Relaxed structures: Mo2Re2S5Te3

In Mo2Re2S5Te3, one S atom in 10 (site 4 of 5) was replaced by O, Cl or As. All runs used one cell of 24 atoms, in which the atoms and the lattice relaxed.

O substituting for S (site 4 of 5) in Mo2Re2S5Te3 (Pm), 1 in 10, relaxed in r2SCAN+rVV10:
24
Lattice="0 -6.4532 0 -5.6101 -3.2266 0.1147 0.2736 -3.2266 -13.4375" pbc="T T T"
Te -4.316 -6.453 -12.072
Te -4.277 -9.68 -11.861
S -1.509 -8.096 -11.576
S -1.509 -4.81 -11.576
Mo -0.642 -6.453 -10.077
Mo -0.529 -3.227 -10.091
Re -3.258 -7.938 -10.035
Re -3.258 -4.969 -10.035
O -4.275 -6.453 -9.022
S -4.213 -9.68 -8.658
Te -1.438 -8.074 -8.037
Te -1.438 -4.832 -8.037
Te -3.896 -8.058 -5.049
Te -3.896 -4.849 -5.049
S -1.087 -6.453 -4.758
S -1.091 -3.227 -4.791
Mo -1.859 -8.088 -3.169
Mo -1.859 -4.818 -3.169
Re -4.936 -9.68 -3.097
Re -4.981 -6.453 -3.095
S -3.841 -8.055 -1.741
S -3.841 -4.851 -1.741
S -1.042 -6.453 -1.586
S -1.049 -3.227 -1.548

O substituting for S (site 4 of 5) in Mo2Re2S5Te3 (Pm), 1 in 10, relaxed in rVV10:
24
Lattice="0 -6.559 0 -5.6778 -3.2795 0.1209 0.2908 -3.2795 -13.4742" pbc="T T T"
Te -4.357 -6.559 -12.142
Te -4.319 -9.838 -11.922
S -1.513 -8.23 -11.616
S -1.513 -4.887 -11.616
Re -3.291 -8.059 -10.056
Mo -0.634 -6.559 -10.101
Re -3.291 -5.059 -10.056
Mo -0.51 -3.279 -10.114
O -4.315 -6.559 -9.006
S -4.248 -9.838 -8.659
Te -1.436 -8.205 -8.018
Te -1.436 -4.913 -8.018
Te -3.944 -8.191 -5.109
Te -3.944 -4.927 -5.109
S -1.103 -6.559 -4.786
S -1.104 -3.279 -4.813
Mo -1.885 -8.219 -3.175
Mo -1.885 -4.899 -3.175
Re -4.994 -9.838 -3.098
Re -5.031 -6.559 -3.096
S -3.885 -8.189 -1.726
S -3.885 -4.929 -1.726
S -1.059 -6.559 -1.568
S -1.062 -3.279 -1.534

Cl substituting for S (site 4 of 5) in Mo2Re2S5Te3 (Pm), 1 in 10, relaxed in r2SCAN+rVV10:
24
Lattice="0 -6.439 0 -5.8287 -3.2195 0.1166 0.2879 -3.2195 -13.3841" pbc="T T T"
Te -4.449 -9.659 -11.784
Te -4.598 -6.439 -11.849
S -1.576 -8.024 -11.706
S -1.576 -4.854 -11.706
Re -3.193 -7.93 -10.069
Mo -0.761 -6.439 -10.121
Re -3.193 -4.948 -10.069
Mo -0.884 -3.22 -10.11
S -4.394 -9.659 -8.806
Cl -4.574 -6.439 -8.613
Te -1.528 -8.03 -7.982
Te -1.528 -4.848 -7.982
Te -4.008 -8.05 -4.965
Te -4.008 -4.828 -4.965
S -1.083 -6.439 -4.72
S -1.08 -3.22 -4.721
Mo -1.895 -8.05 -3.15
Mo -1.895 -4.828 -3.15
Re -5.131 -9.659 -3.062
Re -5.128 -6.439 -3.063
S -3.956 -8.05 -1.736
S -3.956 -4.828 -1.736
S -1.051 -6.439 -1.574
S -1.044 -3.22 -1.57

Cl substituting for S (site 4 of 5) in Mo2Re2S5Te3 (Pm), 1 in 10, relaxed in rVV10:
24
Lattice="0 -6.545 0 -5.8964 -3.2725 0.1165 0.2904 -3.2725 -13.4138" pbc="T T T"
Te -4.502 -9.818 -11.855
Te -4.648 -6.545 -11.91
S -1.592 -8.157 -11.753
S -1.592 -4.933 -11.753
Re -3.234 -8.063 -10.092
Mo -0.77 -6.545 -10.146
Re -3.234 -5.027 -10.092
Mo -0.897 -3.273 -10.133
S -4.447 -9.818 -8.806
Cl -4.637 -6.545 -8.592
Te -1.548 -8.162 -7.961
Te -1.548 -4.928 -7.961
Te -4.052 -8.183 -5.019
Te -4.052 -4.907 -5.019
S -1.093 -6.545 -4.745
S -1.091 -3.273 -4.747
Mo -1.917 -8.183 -3.155
Mo -1.917 -4.907 -3.155
Re -5.187 -9.818 -3.062
Re -5.184 -6.545 -3.064
S -3.999 -8.182 -1.721
S -3.999 -4.908 -1.721
S -1.069 -6.545 -1.555
S -1.061 -3.273 -1.551

As substituting for S (site 4 of 5) in Mo2Re2S5Te3 (Pm), 1 in 10, relaxed in r2SCAN+rVV10:
24
Lattice="0 -6.5368 0 -5.6894 -3.2684 0.0552 0.1367 -3.2684 -13.3255" pbc="T T T"
Te -4.532 -9.805 -12.028
Te -4.471 -6.537 -11.905
S -1.674 -8.166 -11.53
S -1.674 -4.908 -11.53
Re -3.533 -8.267 -10.054
Mo -0.683 -6.537 -10.077
Re -3.533 -4.806 -10.054
Mo -0.71 -3.268 -10.082
S -4.489 -9.805 -8.55
As -4.432 -6.537 -8.414
Te -1.638 -8.177 -8.112
Te -1.638 -4.896 -8.112
Te -3.912 -8.182 -5.009
Te -3.912 -4.892 -5.009
S -1.074 -6.537 -4.773
S -1.066 -3.268 -4.747
Mo -1.846 -8.154 -3.165
Mo -1.846 -4.92 -3.165
Re -5.049 -9.805 -3.121
Re -5.009 -6.537 -3.122
S -3.89 -8.181 -1.781
S -3.89 -4.893 -1.781
S -1.06 -3.268 -1.578
S -1.069 -6.537 -1.543

As substituting for S (site 4 of 5) in Mo2Re2S5Te3 (Pm), 1 in 10, relaxed in rVV10:
24
Lattice="0 -6.633 0 -5.7715 -3.3165 0.0591 0.1474 -3.3165 -13.3722" pbc="T T T"
Te -4.581 -9.95 -12.089
Te -4.532 -6.633 -11.988
S -1.682 -8.285 -11.592
S -1.682 -4.981 -11.592
Re -3.561 -8.364 -10.088
Mo -0.691 -6.633 -10.115
Re -3.561 -4.902 -10.088
Mo -0.709 -3.317 -10.123
S -4.533 -9.95 -8.585
As -4.491 -6.633 -8.405
Te -1.638 -8.298 -8.106
Te -1.638 -4.968 -8.106
Te -3.974 -8.3 -5.054
Te -3.974 -4.966 -5.054
S -1.094 -6.633 -4.796
S -1.092 -3.317 -4.783
Mo -1.877 -8.281 -3.168
Mo -1.877 -4.985 -3.168
Re -5.122 -9.95 -3.12
Re -5.102 -6.633 -3.124
S -3.95 -8.295 -1.768
S -3.95 -4.971 -1.768
S -1.091 -6.633 -1.526
S -1.088 -3.317 -1.549
